Triclinic RbCdBiBr5Cl from first principles

This crystal was derived from CsCdBiBr6 (P312) by replacing Cs by Rb, then replacing 16.7% of the Br by Cl in an ordered pattern.

How was it computed?
The geometry is from HSE06 (VASP, 450 eV cutoff). Values from r2SCAN (VASP) and the machine-learned potential PET-OMAD-S follow a separate relaxation.

Computing times, on virtual CPUs of a shared Intel Xeon server
Method | k-points | One run
HSE06 (VASP) | 3×3×3 | not given
r2SCAN (VASP) | 4×4×4 | not given
LAK (VASP) | 4×4×4 | not given
TASK (GPAW) | 4×4×4 | 5.7 min on 6 CPUs
DD-r2SCANH (VASP) | 2×2×2 | not given
PET-OMAD-S | n/a | under 1 s on 1 CPU
One run is the wall time to compute the 9-atom cell from scratch, at fixed geometry with those k-points, plus any analysis of its bands, orbitals and charges, which differs between methods. One run of DD-r2SCANH (VASP) leaves out the run for its permittivity. Semilocal runs correct the energies, forces and stresses of HSE06 (VASP) for a coarse k-mesh, and a single run's time leaves them out.

Spin-orbit coupling is left out of the properties listed below, though the crystal holds Bi. The formation energy's elemental references include the Br2 molecule. The HSE06 k-mesh is coarse, which can put its gap about 0.05 eV off.

What does the calculation predict?
Property | Method and value
Band gap (eV) | HSE06 gives 4.46, r2SCAN gives 3.96
Formation energy (eV/atom) | HSE06 gives −1.216, r2SCAN gives −1.335, PET-OMAD-S gives −1.167
Volume per atom (Å³) | HSE06 gives 38.71, r2SCAN gives 37.70, PET-OMAD-S gives 36.83
Bulk modulus (GPa) | PET-OMAD-S gives 11

In HSE06 the gap is indirect. The hybrid DD-r2SCANH in the program VASP disagrees on the band gap, giving 5.64 eV.

What is known of its stability?
At 0 K, PET-OMAD-S finds a vibration that is very soft or unstable.

Where are the atoms?
The crystal is triclinic (P1). Its primitive cell in extended XYZ format, in Å:
9
Lattice="7.3513 -0.007 0.1506 -3.6817 6.2602 -0.0699 0.1541 0.0063 7.5769" pbc="T T T"
Cl 2.836 0.033 5.351
Br 5.925 2.334 5.602
Br 2.335 3.86 5.531
Br -2.283 3.97 2.155
Br 4.764 0.053 2.268
Br 1.478 2.254 2.231
Cd 3.73 2.085 3.883
Rb 0.292 0.014 7.45
Bi 0.054 4.181 3.806

Rb has 5 Br at 3.52 to 3.53 and 1 Cl at 3.30 Å; Cd has 5 Br at 2.79 to 2.80 and 1 Cl at 2.68 Å; Bi has 5 Br at 2.86 to 2.88 and 1 Cl at 2.73 Å.